Relaxed structures: PdAu4Ag4

In PdAu4Ag4, one Ag atom in 12 was replaced by Li or Pt. All runs used one cell of 27 atoms, in which the atoms and the lattice relaxed.

PdAu4Ag4 (I4/mmm), relaxed in PBEsol:
{"group": "I4/mmm", "cell": {"a": 8.607, "c": 4.01}, "sites": [["Ag", "8i", 0, 0.3326, 0], ["Au", "8h", 0.1655, 0.1655, 0.5], ["Pd", "2a", 0, 0, 0]]}

PdAu4Ag4 (I4/mmm), relaxed in HSE06:
{"group": "I4/mmm", "cell": {"a": 8.723, "c": 4.077}, "sites": [["Ag", "8i", 0, 0.3314, 0], ["Au", "8h", 0.1653, 0.1653, 0.5], ["Pd", "2a", 0, 0, 0]]}

PdAu4Ag4 (I4/mmm), relaxed in HSEsol:
{"group": "I4/mmm", "cell": {"a": 8.606, "c": 4.022}, "sites": [["Ag", "8i", 0, 0.332, 0], ["Au", "8h", 0.1654, 0.1654, 0.5], ["Pd", "2a", 0, 0, 0]]}

Li substituting for Ag in PdAu4Ag4 (I4/mmm), 1 in 12, relaxed in r2SCAN:
{"group": "Imm2", "cell": {"a": 8.676, "b": 12.136, "c": 8.682}, "sites": [["Ag", "2a", 0, 0, 0.3346], ["Ag", "4c", 0.1677, 0.5, 0.4992], ["Ag", "4d", 0, 0.3333, 0.6668], ["Ag", "4d", 0, 0.3337, 0.3315], ["Ag", "8e", 0.1661, 0.1658, 0.5003], ["Au", "4c", 0.166, 0.5, 0.8343], ["Au", "4c", 0.1694, 0.5, 0.1644], ["Au", "8e", 0.1636, 0.1647, 0.832], ["Au", "8e", 0.1654, 0.1669, 0.1649], ["Li", "2a", 0, 0, 0.686], ["Pd", "2a", 0, 0, 0.9989], ["Pd", "4d", 0, 0.3334, 0.9995]]}

Li substituting for Ag in PdAu4Ag4 (I4/mmm), 1 in 12, relaxed in PBEsol:
{"group": "Imm2", "cell": {"a": 8.584, "b": 12.013, "c": 8.583}, "sites": [["Ag", "2a", 0, 0, 0.3345], ["Ag", "4c", 0.1675, 0.5, 0.4993], ["Ag", "4d", 0, 0.3331, 0.6667], ["Ag", "4d", 0, 0.3336, 0.332], ["Ag", "8e", 0.1661, 0.1657, 0.5005], ["Au", "4c", 0.166, 0.5, 0.8342], ["Au", "4c", 0.1687, 0.5, 0.1648], ["Au", "8e", 0.1639, 0.1649, 0.8323], ["Au", "8e", 0.1656, 0.1669, 0.1652], ["Li", "2a", 0, 0, 0.6812], ["Pd", "2a", 0, 0, 0.9988], ["Pd", "4d", 0, 0.3334, 0.9995]]}

Li substituting for Ag in PdAu4Ag4 (I4/mmm), 1 in 12, relaxed in HSE06:
{"group": "Imm2", "cell": {"a": 8.702, "b": 12.203, "c": 8.701}, "sites": [["Ag", "2a", 0, 0, 0.333], ["Ag", "4c", 0.1687, 0.5, 0.4992], ["Ag", "4d", 0, 0.3332, 0.6677], ["Ag", "4d", 0, 0.3336, 0.3307], ["Ag", "8e", 0.1672, 0.1657, 0.5004], ["Au", "4c", 0.1658, 0.5, 0.8344], ["Au", "4c", 0.1687, 0.5, 0.1645], ["Au", "8e", 0.1637, 0.165, 0.8324], ["Au", "8e", 0.1652, 0.1668, 0.1646], ["Li", "2a", 0, 0, 0.6875], ["Pd", "2a", 0, 0, 0.9979], ["Pd", "4d", 0, 0.3334, 0.9995]]}

Pt substituting for Ag in PdAu4Ag4 (I4/mmm), 1 in 12, relaxed in r2SCAN:
{"group": "Imm2", "cell": {"a": 8.655, "b": 12.186, "c": 8.681}, "sites": [["Ag", "2a", 0, 0, 0.3352], ["Ag", "4c", 0.1669, 0.5, 0.5003], ["Ag", "4d", 0, 0.3336, 0.332], ["Ag", "4d", 0, 0.3336, 0.6673], ["Ag", "8e", 0.1667, 0.1663, 0.5003], ["Au", "4c", 0.1648, 0.5, 0.8338], ["Au", "4c", 0.1662, 0.5, 0.1646], ["Au", "8e", 0.1653, 0.1662, 0.8342], ["Au", "8e", 0.1657, 0.1664, 0.1654], ["Pd", "2a", 0, 0, 0.0003], ["Pd", "4d", 0, 0.3331, 0.9996], ["Pt", "2a", 0, 0, 0.6696]]}

Pt substituting for Ag in PdAu4Ag4 (I4/mmm), 1 in 12, relaxed in PBEsol:
{"group": "Imm2", "cell": {"a": 8.569, "b": 12.054, "c": 8.589}, "sites": [["Ag", "2a", 0, 0, 0.3349], ["Ag", "4c", 0.1668, 0.5, 0.5002], ["Ag", "4d", 0, 0.3335, 0.3322], ["Ag", "4d", 0, 0.3337, 0.6672], ["Ag", "8e", 0.1666, 0.1663, 0.5003], ["Au", "4c", 0.1651, 0.5, 0.8339], ["Au", "4c", 0.1662, 0.5, 0.1649], ["Au", "8e", 0.1655, 0.1663, 0.8341], ["Au", "8e", 0.1657, 0.1664, 0.1655], ["Pd", "2a", 0, 0, 0.9999], ["Pd", "4d", 0, 0.3331, 0.9997], ["Pt", "2a", 0, 0, 0.6695]]}

Pt substituting for Ag in PdAu4Ag4 (I4/mmm), 1 in 12, relaxed in HSE06:
{"group": "Imm2", "cell": {"a": 8.675, "b": 12.241, "c": 8.703}, "sites": [["Ag", "2a", 0, 0, 0.3347], ["Ag", "4c", 0.1678, 0.5, 0.5004], ["Ag", "4d", 0, 0.3336, 0.6684], ["Ag", "4d", 0, 0.3336, 0.331], ["Ag", "8e", 0.1674, 0.1661, 0.5004], ["Au", "4c", 0.1647, 0.5, 0.8341], ["Au", "4c", 0.1665, 0.5, 0.1645], ["Au", "8e", 0.1648, 0.1658, 0.834], ["Au", "8e", 0.1656, 0.1664, 0.1653], ["Pd", "2a", 0, 0, 0.0004], ["Pd", "4d", 0, 0.3331, 0.9996], ["Pt", "2a", 0, 0, 0.6698]]}

Pt substituting for Ag in PdAu4Ag4 (I4/mmm), 1 in 12, relaxed in HSEsol:
{"group": "Imm2", "cell": {"a": 8.57, "b": 12.09, "c": 8.577}, "sites": [["Ag", "2a", 0, 0, 0.3348], ["Ag", "4c", 0.1673, 0.5, 0.5004], ["Ag", "4d", 0, 0.3336, 0.3316], ["Ag", "4d", 0, 0.3336, 0.6679], ["Ag", "8e", 0.1671, 0.1663, 0.5003], ["Au", "4c", 0.1649, 0.5, 0.834], ["Au", "4c", 0.1663, 0.5, 0.1647], ["Au", "8e", 0.1651, 0.1661, 0.8341], ["Au", "8e", 0.1657, 0.1665, 0.1654], ["Pd", "2a", 0, 0, 0.0003], ["Pd", "4d", 0, 0.3331, 0.9997], ["Pt", "2a", 0, 0, 0.6693]]}
